Relaxed structures: InGaPSb

Films of InGaPSb with (11-20) faces were cut to different thicknesses. Each has the bulk's composition, and bare surfaces. Indices refer to the conventional cell of the ordered crystal (P3m1). The in-plane lattice was held at the bulk's, and all atoms relaxed.

The (11-20) surface of InGaPSb (P3m1), 4.3 Å film, relaxed in PBE (VASP):
8
Lattice="7.1662 0 0 0 7.4057 0 0 0 15.1368" pbc="T T F"
Sb 5.94 6.337 5.943
P 2.543 1.083 6.699
Ga 3.592 6.447 7.197
In 0.108 0.944 7.401
In 0.108 4.647 7.736
Ga 3.592 2.745 7.94
P 2.543 4.786 8.438
Sb 5.94 2.634 9.193

The (11-20) surface of InGaPSb (P3m1), 6.4 Å film, relaxed in PBE (VASP):
12
Lattice="7.1662 0 0 0 7.4057 0 0 0 17.2737" pbc="T T F"
Sb 5.997 5.929 6.039
P 2.666 1.282 6.549
In 0.155 0.884 6.782
Ga 3.6 6.566 7.057
Ga 3.209 2.394 8.637
Sb 5.969 2.56 8.637
P 2.595 4.966 8.637
In 7.106 5.19 8.637
Ga 3.6 6.566 10.216
In 0.155 0.884 10.491
P 2.666 1.282 10.725
Sb 5.997 5.929 11.234

The (11-20) surface of InGaPSb (P3m1), 8.5 Å film, relaxed in PBE (VASP):
16
Lattice="7.1662 0 0 0 7.4057 0 0 0 19.4105" pbc="T T F"
Sb 5.98 6.027 5.865
P 2.67 1.227 6.754
In 0.162 0.819 6.958
Ga 3.693 6.532 7.181
In 7.161 5.076 8.314
P 2.608 4.939 8.633
Ga 3.256 2.468 8.72
Sb 6.003 2.536 8.742
Ga 3.256 6.17 10.691
Sb 6.003 6.239 10.669
P 2.608 1.236 10.778
In 7.161 1.373 11.096
Ga 3.693 2.829 12.23
In 0.162 4.522 12.453
P 2.67 4.93 12.657
Sb 5.98 2.324 13.546
